Relaxed structures: BaMg2P2

In BaMg2P2, one P atom in 18 was replaced by Si, Se or Te. All runs used one cell of 45 atoms, in which the atoms and the lattice relaxed.

BaMg2P2 (I4/mmm), relaxed in r2SCAN+D3(BJ)-ATM:
{"group": "I4/mmm", "cell": {"a": 4.216, "c": 13.353}, "sites": [["Ba", "2a", 0, 0, 0], ["Mg", "4d", 0, 0.5, 0.25], ["P", "4e", 0, 0, 0.3603]]}

Si substituting for P in BaMg2P2 (I4/mmm), 1 in 18, spin-polarized, relaxed in r2SCAN:
{"group": "I4mm", "cell": {"a": 12.784, "c": 13.326}, "sites": [["Ba", "2a", 0, 0, 0.337], ["Ba", "8c", 0.1703, 0.1703, 0.8323], ["Ba", "8d", 0, 0.3335, 0.3325], ["Mg", "4b", 0, 0.5, 0.0818], ["Mg", "8d", 0, 0.1666, 0.0796], ["Mg", "8d", 0, 0.1685, 0.5893], ["Mg", "16e", 0.1659, 0.3336, 0.0828], ["P", "2a", 0, 0, 0.9649], ["P", "8c", 0.1652, 0.1652, 0.4761], ["P", "8c", 0.1653, 0.1653, 0.1905], ["P", "8d", 0, 0.3335, 0.9721], ["P", "8d", 0, 0.337, 0.6932], ["Si", "2a", 0, 0, 0.7096]]}

Si substituting for P in BaMg2P2 (I4/mmm), 1 in 18, spin-polarized, relaxed in PBEsol (doubtful):
{"group": "I4mm", "cell": {"a": 12.708, "c": 12.977}, "sites": [["Ba", "2a", 0, 0, 0.3369], ["Ba", "8c", 0.1707, 0.1707, 0.8324], ["Ba", "8d", 0, 0.3325, 0.3329], ["Mg", "4b", 0, 0.5, 0.0822], ["Mg", "8d", 0, 0.1665, 0.0785], ["Mg", "8d", 0, 0.1668, 0.5905], ["Mg", "16e", 0.1661, 0.3339, 0.5827], ["P", "2a", 0, 0, 0.9555], ["P", "8c", 0.1647, 0.1647, 0.1941], ["P", "8c", 0.165, 0.165, 0.4719], ["P", "8d", 0, 0.3337, 0.9679], ["P", "8d", 0, 0.3366, 0.6974], ["Si", "2a", 0, 0, 0.7193]]}

Si substituting for P in BaMg2P2 (I4/mmm), 1 in 18, spin-polarized, relaxed in r2SCAN+D3(BJ)-ATM:
{"group": "I4mm", "cell": {"a": 12.72, "c": 13.234}, "sites": [["Ba", "2a", 0, 0, 0.3367], ["Ba", "8c", 0.1706, 0.1706, 0.8324], ["Ba", "8d", 0, 0.3334, 0.3326], ["Mg", "4b", 0, 0.5, 0.0818], ["Mg", "8d", 0, 0.1666, 0.0793], ["Mg", "8d", 0, 0.1682, 0.5895], ["Mg", "16e", 0.1659, 0.3337, 0.0828], ["P", "2a", 0, 0, 0.9636], ["P", "8c", 0.1651, 0.1651, 0.1911], ["P", "8c", 0.1652, 0.1652, 0.4755], ["P", "8d", 0, 0.3336, 0.9714], ["P", "8d", 0, 0.3369, 0.6939], ["Si", "2a", 0, 0, 0.7109]]}

Se substituting for P in BaMg2P2 (I4/mmm), 1 in 18, relaxed in r2SCAN:
{"group": "I4mm", "cell": {"a": 12.725, "c": 13.441}, "sites": [["Ba", "2a", 0, 0, 0.329], ["Ba", "8c", 0.1709, 0.1709, 0.8378], ["Ba", "8d", 0, 0.3345, 0.3322], ["Mg", "4b", 0, 0.5, 0.0832], ["Mg", "8d", 0, 0.1661, 0.0823], ["Mg", "8d", 0, 0.1729, 0.5778], ["Mg", "16e", 0.1657, 0.3325, 0.0851], ["P", "2a", 0, 0, 0.9709], ["P", "8c", 0.1658, 0.1658, 0.1933], ["P", "8c", 0.1669, 0.1669, 0.4743], ["P", "8d", 0, 0.3321, 0.6936], ["P", "8d", 0, 0.3335, 0.9742], ["Se", "2a", 0, 0, 0.6916]]}

Se substituting for P in BaMg2P2 (I4/mmm), 1 in 18, relaxed in PBEsol:
{"group": "I4mm", "cell": {"a": 12.634, "c": 13.156}, "sites": [["Ba", "2a", 0, 0, 0.3292], ["Ba", "8c", 0.1706, 0.1706, 0.8376], ["Ba", "8d", 0, 0.3345, 0.3322], ["Mg", "4b", 0, 0.5, 0.0832], ["Mg", "8d", 0, 0.1662, 0.0824], ["Mg", "8d", 0, 0.1726, 0.5779], ["Mg", "16e", 0.1657, 0.3325, 0.085], ["P", "2a", 0, 0, 0.9673], ["P", "8c", 0.1658, 0.1658, 0.1973], ["P", "8c", 0.1669, 0.1669, 0.4703], ["P", "8d", 0, 0.3321, 0.6975], ["P", "8d", 0, 0.3335, 0.9701], ["Se", "2a", 0, 0, 0.696]]}

Se substituting for P in BaMg2P2 (I4/mmm), 1 in 18, relaxed in r2SCAN+D3(BJ)-ATM:
{"group": "I4mm", "cell": {"a": 12.657, "c": 13.357}, "sites": [["Ba", "2a", 0, 0, 0.3293], ["Ba", "8c", 0.1708, 0.1708, 0.8375], ["Ba", "8d", 0, 0.3345, 0.3323], ["Mg", "4b", 0, 0.5, 0.0833], ["Mg", "8d", 0, 0.1661, 0.0823], ["Mg", "8d", 0, 0.1728, 0.5778], ["Mg", "16e", 0.1657, 0.3325, 0.085], ["P", "2a", 0, 0, 0.9702], ["P", "8c", 0.1658, 0.1658, 0.194], ["P", "8c", 0.1669, 0.1669, 0.4736], ["P", "8d", 0, 0.332, 0.6943], ["P", "8d", 0, 0.3335, 0.9735], ["Se", "2a", 0, 0, 0.6925]]}

Te substituting for P in BaMg2P2 (I4/mmm), 1 in 18, relaxed in r2SCAN:
{"group": "I4mm", "cell": {"a": 12.768, "c": 13.502}, "sites": [["Ba", "2a", 0, 0, 0.3283], ["Ba", "8c", 0.1732, 0.1732, 0.8396], ["Ba", "8d", 0, 0.3357, 0.3305], ["Mg", "4b", 0, 0.5, 0.0817], ["Mg", "8d", 0, 0.1659, 0.0833], ["Mg", "8d", 0, 0.1765, 0.5744], ["Mg", "16e", 0.1651, 0.332, 0.0853], ["P", "2a", 0, 0, 0.9753], ["P", "8c", 0.1661, 0.1661, 0.1936], ["P", "8c", 0.1677, 0.1677, 0.474], ["P", "8d", 0, 0.3327, 0.9743], ["P", "8d", 0, 0.3336, 0.692], ["Te", "2a", 0, 0, 0.7043]]}

Te substituting for P in BaMg2P2 (I4/mmm), 1 in 18, relaxed in PBEsol:
{"group": "I4mm", "cell": {"a": 12.674, "c": 13.218}, "sites": [["Ba", "2a", 0, 0, 0.3283], ["Ba", "8c", 0.1732, 0.1732, 0.8394], ["Ba", "8d", 0, 0.3357, 0.3308], ["Mg", "4b", 0, 0.5, 0.082], ["Mg", "8d", 0, 0.166, 0.0832], ["Mg", "8d", 0, 0.1759, 0.5743], ["Mg", "16e", 0.1652, 0.3321, 0.0853], ["P", "2a", 0, 0, 0.9714], ["P", "8c", 0.166, 0.166, 0.1974], ["P", "8c", 0.1678, 0.1678, 0.4699], ["P", "8d", 0, 0.3329, 0.9704], ["P", "8d", 0, 0.3331, 0.6961], ["Te", "2a", 0, 0, 0.7084]]}

Te substituting for P in BaMg2P2 (I4/mmm), 1 in 18, relaxed in r2SCAN+D3(BJ)-ATM:
{"group": "I4mm", "cell": {"a": 12.701, "c": 13.417}, "sites": [["Ba", "2a", 0, 0, 0.3285], ["Ba", "8c", 0.1731, 0.1731, 0.8394], ["Ba", "8d", 0, 0.3356, 0.3307], ["Mg", "4b", 0, 0.5, 0.0819], ["Mg", "8d", 0, 0.1659, 0.0832], ["Mg", "8d", 0, 0.1763, 0.5744], ["Mg", "16e", 0.1651, 0.332, 0.0853], ["P", "2a", 0, 0, 0.9745], ["P", "8c", 0.1661, 0.1661, 0.1942], ["P", "8c", 0.1677, 0.1677, 0.4732], ["P", "8d", 0, 0.3328, 0.9736], ["P", "8d", 0, 0.3334, 0.6928], ["Te", "2a", 0, 0, 0.7048]]}
